Relaxed structures: ZrGa3

Films of ZrGa3 with (100) faces were cut to different thicknesses. Each has the bulk's composition, and bare surfaces. The in-plane lattice was held at the bulk's, and all atoms relaxed.

The (100) surface of ZrGa3 (I4/mmm), 3.9 Å film, relaxed in PBE (GPAW):
8
Lattice="9.1743 0 0 0 3.9164 0 0 0 14.9587" pbc="T T F"
Ga 0 1.958 6.384
Ga 2.448 0 6.617
Ga 6.726 0 6.617
Zr 4.587 1.958 6.696
Zr 0 0 8.262
Ga 2.139 1.958 8.342
Ga 7.035 1.958 8.342
Ga 4.587 0 8.574

The (100) surface of ZrGa3 (I4/mmm), 5.9 Å film, relaxed in PBE (GPAW):
12
Lattice="9.1743 0 0 0 3.9164 0 0 0 16.9174" pbc="T T F"
Ga 2.391 0 6.53
Ga 6.783 0 6.53
Ga 0 1.958 6.496
Zr 4.587 1.958 6.504
Zr 0 0 8.459
Ga 4.587 0 8.459
Ga 2.28 1.958 8.459
Ga 6.894 1.958 8.459
Ga 2.391 0 10.388
Ga 6.783 0 10.388
Ga 0 1.958 10.422
Zr 4.587 1.958 10.413

The (100) surface of ZrGa3 (I4/mmm), 7.8 Å film, relaxed in PBE (GPAW):
16
Lattice="9.1743 0 0 0 3.9164 0 0 0 18.8762" pbc="T T F"
Ga 0 1.958 6.346
Ga 2.408 0 6.495
Ga 6.766 0 6.495
Zr 4.587 1.958 6.536
Zr 0 0 8.4
Ga 2.292 1.958 8.421
Ga 6.883 1.958 8.421
Ga 4.587 0 8.504
Ga 0 1.958 10.372
Ga 2.295 0 10.455
Ga 6.879 0 10.455
Zr 4.587 1.958 10.476
Zr 0 0 12.34
Ga 2.179 1.958 12.381
Ga 6.995 1.958 12.381
Ga 4.587 0 12.53
